Relaxed structures: CdGeAs2

In CdGeAs2, a fraction x of the Cd atoms was replaced by Mg. Every composition used one cell of 8 atoms with 2 of these sites, and the atoms and the lattice relaxed.

CdGeAs2 (I-42d), relaxed in LDA (SIESTA):
{"group": "I-42d", "cell": {"a": 5.894, "c": 11.29}, "sites": [["As", "8d", 0.2291, 0.75, 0.125], ["Cd", "4b", 0, 0, 0.5], ["Ge", "4a", 0, 0, 0]]}

MgCdGe2As4 (I-4), relaxed in SCAN (VASP):
{"group": "I-4", "cell": {"a": 5.956, "c": 11.188}, "sites": [["As", "8g", 0.2239, 0.753, 0.1267], ["Cd", "2b", 0, 0, 0.5], ["Ge", "2a", 0, 0, 0], ["Ge", "2c", 0, 0.5, 0.25], ["Mg", "2d", 0, 0.5, 0.75]]}

MgCdGe2As4 (I-4), relaxed in LDA (SIESTA):
{"group": "I-4", "cell": {"a": 5.913, "c": 11.176}, "sites": [["As", "8g", 0.2282, 0.7512, 0.1258], ["Cd", "2b", 0, 0, 0.5], ["Ge", "2a", 0, 0, 0], ["Ge", "2c", 0, 0.5, 0.25], ["Mg", "2d", 0, 0.5, 0.75]]}

MgGeAs2 (I-42d), relaxed in LDA (SIESTA):
{"group": "I-42d", "cell": {"a": 5.941, "c": 11.055}, "sites": [["As", "8d", 0.2274, 0.75, 0.125], ["Ge", "4a", 0, 0, 0], ["Mg", "4b", 0, 0, 0.5]]}
